Computed properties of MgCd2Zn2O5 (Cc)

This crystal was derived from MgCd2Zn2O5 (Imm2; itself made from ZnO by substitution) by rearranging the Zn and Cd atoms into a pattern of space group Cc.

Method
VASP relaxed the cell in HSE06, with PBE PAW potentials (O, Mg, Zn, Cd), a 520 eV cutoff, Gaussian smearing of 0.02 eV, 25% exact exchange screened at 0.2 1/Å, and energies, forces and stresses corrected to twice the k-points along each axis by r2SCAN's change. A copy was also relaxed with r2SCAN (VASP) and the machine-learned potential SevenNet-l3i5+D3(BJ).

Computing times, on virtual CPUs of a shared Intel Xeon server
Method | k-points | One run
HSE06 (VASP) | 2×2×2 | 6.7 min on 16 CPUs
r2SCAN (VASP) | 4×4×4 | 5 min on 12 CPUs
SevenNet-l3i5+D3(BJ) | n/a | 1.7 s on 1 CPU
One run is the wall time to compute the 20-atom cell from scratch, at fixed geometry with those k-points, plus any analysis of its bands, orbitals and charges, which differs between methods. Semilocal runs correct the energies, forces and stresses of HSE06 (VASP) for a coarse k-mesh, and a single run's time leaves them out.

The HSE06 k-mesh is coarse, which can put its gap about 0.1 eV off.

Structure
Monoclinic, Cc (No. 9), with a = 5.868 Å, b = 16.901 Å, c = 5.791 Å, β = 109.1°
O 4a (0.149, 0.3532, 0.133), 4a (0.102, 0.1652, 0.104), 4a (0.151, 0.5490, 0.134), 4a (0.110, 0.0520, 0.612), 4a (0.103, 0.7372, 0.133)
Mg 4a (0.248, 0.7436, 0.496)
Zn 4a (0.255, 0.4511, 0.002), 4a (0.249, 0.3522, 0.499)
Cd 4a (0.254, 0.0560, 0.010), 4a (0.254, 0.1590, 0.503)

Mg has 4 O at 1.96 to 2.00 Å; Zn has 4 O at 1.97 to 2.02 Å; Cd has 4 O at 2.17 to 2.21 Å.

Properties
Property | HSE06 | r2SCAN | SevenNet-l3i5+D3(BJ)
Band gap (eV) | 1.95 | 0.84 | n/a
Formation energy (eV/atom) | −1.557 | −1.694 | −1.502
Volume per atom (Å³) | 13.57 | 13.46 | 13.71
Harmonic-mean electron mass (m_e) | n/a | 0.178 | n/a

In HSE06 the gap is direct in this ordered cell; the valence edge is mainly O p; the conduction edge is mainly O s, Cd s and Zn s.

Stability
In HSE06 another ordering, of space group Cm, lies 5 meV/atom lower.